Relaxed structures: Hf3Ti2NbN6

A uniaxial stress strained Hf3Ti2NbN6 along [100]. Positive strain is tensile. Indices refer to the conventional cell of the ordered crystal (Amm2). On the tetragonal axes of the simpler crystal in which Nb and Hf aren't told apart, [100] is of the type <110>. The atoms and the rest of the lattice relaxed, so that the only stress is the imposed one.

Hf3Ti2NbN6 (Amm2), relaxed in PBEsol (GPAW):
{"group": "Amm2", "cell": {"a": 4.406, "b": 4.407, "c": 13.226}, "sites": [["Hf", "2a", 0, 0, 0.3378], ["Hf", "2a", 0, 0, 0.6608], ["Hf", "2b", 0.5, 0, 0.8364], ["N", "2a", 0, 0, 0.166], ["N", "2a", 0, 0, 0.4995], ["N", "2a", 0, 0, 0.8345], ["N", "2b", 0.5, 0, 0.3349], ["N", "2b", 0.5, 0, 0.6668], ["N", "2b", 0.5, 0, 0.998], ["Nb", "2b", 0.5, 0, 0.1572], ["Ti", "2a", 0, 0, 0.0029], ["Ti", "2b", 0.5, 0, 0.505]]}

Hf3Ti2NbN6 (Amm2), relaxed in optB88-vdW (VASP):
{"group": "Amm2", "cell": {"a": 4.442, "b": 4.442, "c": 13.389}, "sites": [["Hf", "2a", 0, 0, 0.3392], ["Hf", "2a", 0, 0, 0.6596], ["Hf", "2b", 0.5, 0, 0.837], ["N", "2a", 0, 0, 0.1682], ["N", "2a", 0, 0, 0.4993], ["N", "2a", 0, 0, 0.8333], ["N", "2b", 0.5, 0, 0.3351], ["N", "2b", 0.5, 0, 0.6686], ["N", "2b", 0.5, 0, 0.9954], ["Nb", "2b", 0.5, 0, 0.1548], ["Ti", "2a", 0, 0, 0.0039], ["Ti", "2b", 0.5, 0, 0.5056]]}

Hf3Ti2NbN6 (Amm2), +1.5% uniaxial strain along [100], relaxed in PBEsol (GPAW):
{"group": "Amm2", "cell": {"a": 4.473, "b": 4.397, "c": 13.194}, "sites": [["Hf", "2a", 0, 0, 0.339], ["Hf", "2a", 0, 0, 0.6625], ["Hf", "2b", 0.5, 0, 0.1636], ["N", "2a", 0, 0, 0.1653], ["N", "2a", 0, 0, 0.5005], ["N", "2a", 0, 0, 0.8341], ["N", "2b", 0.5, 0, 0.0018], ["N", "2b", 0.5, 0, 0.3335], ["N", "2b", 0.5, 0, 0.665], ["Nb", "2b", 0.5, 0, 0.8426], ["Ti", "2a", 0, 0, 0.9971], ["Ti", "2b", 0.5, 0, 0.4951]]}

Hf3Ti2NbN6 (Amm2), +3% uniaxial strain along [100], relaxed in PBEsol (GPAW):
{"group": "Amm2", "cell": {"a": 4.539, "b": 4.388, "c": 13.164}, "sites": [["Hf", "2a", 0, 0, 0.3388], ["Hf", "2a", 0, 0, 0.6628], ["Hf", "2b", 0.5, 0, 0.1636], ["N", "2a", 0, 0, 0.1652], ["N", "2a", 0, 0, 0.5005], ["N", "2a", 0, 0, 0.8343], ["N", "2b", 0.5, 0, 0.0017], ["N", "2b", 0.5, 0, 0.3337], ["N", "2b", 0.5, 0, 0.6648], ["Nb", "2b", 0.5, 0, 0.8422], ["Ti", "2a", 0, 0, 0.9972], ["Ti", "2b", 0.5, 0, 0.4953]]}

Hf3Ti2NbN6 (Amm2), +4.5% uniaxial strain along [100], relaxed in PBEsol (GPAW):
{"group": "Amm2", "cell": {"a": 4.605, "b": 4.379, "c": 13.137}, "sites": [["Hf", "2a", 0, 0, 0.3385], ["Hf", "2a", 0, 0, 0.6629], ["Hf", "2b", 0.5, 0, 0.1637], ["N", "2a", 0, 0, 0.1651], ["N", "2a", 0, 0, 0.5005], ["N", "2a", 0, 0, 0.8344], ["N", "2b", 0.5, 0, 0.0015], ["N", "2b", 0.5, 0, 0.334], ["N", "2b", 0.5, 0, 0.6646], ["Nb", "2b", 0.5, 0, 0.8418], ["Ti", "2a", 0, 0, 0.9974], ["Ti", "2b", 0.5, 0, 0.4955]]}

Hf3Ti2NbN6 (Amm2), +4.5% uniaxial strain along [100], relaxed in optB88-vdW (VASP):
{"group": "Amm2", "cell": {"a": 4.641, "b": 4.412, "c": 13.284}, "sites": [["Hf", "2a", 0, 0, 0.3396], ["Hf", "2a", 0, 0, 0.6617], ["Hf", "2b", 0.5, 0, 0.1634], ["N", "2a", 0, 0, 0.1663], ["N", "2a", 0, 0, 0.5005], ["N", "2a", 0, 0, 0.8326], ["N", "2b", 0.5, 0, 0.0039], ["N", "2b", 0.5, 0, 0.3327], ["N", "2b", 0.5, 0, 0.6642], ["Nb", "2b", 0.5, 0, 0.8435], ["Ti", "2a", 0, 0, 0.9967], ["Ti", "2b", 0.5, 0, 0.4949]]}

Hf3Ti2NbN6 (Amm2), +4.5% uniaxial strain along [100], other dimensions held, relaxed in PBEsol (GPAW):
{"group": "Amm2", "cell": {"a": 4.605, "b": 4.407, "c": 13.227}, "sites": [["Hf", "2a", 0, 0, 0.3389], ["Hf", "2a", 0, 0, 0.6626], ["Hf", "2b", 0.5, 0, 0.1634], ["N", "2a", 0, 0, 0.1653], ["N", "2a", 0, 0, 0.5005], ["N", "2a", 0, 0, 0.8341], ["N", "2b", 0.5, 0, 0.0018], ["N", "2b", 0.5, 0, 0.3336], ["N", "2b", 0.5, 0, 0.6649], ["Nb", "2b", 0.5, 0, 0.8427], ["Ti", "2a", 0, 0, 0.997], ["Ti", "2b", 0.5, 0, 0.4952]]}
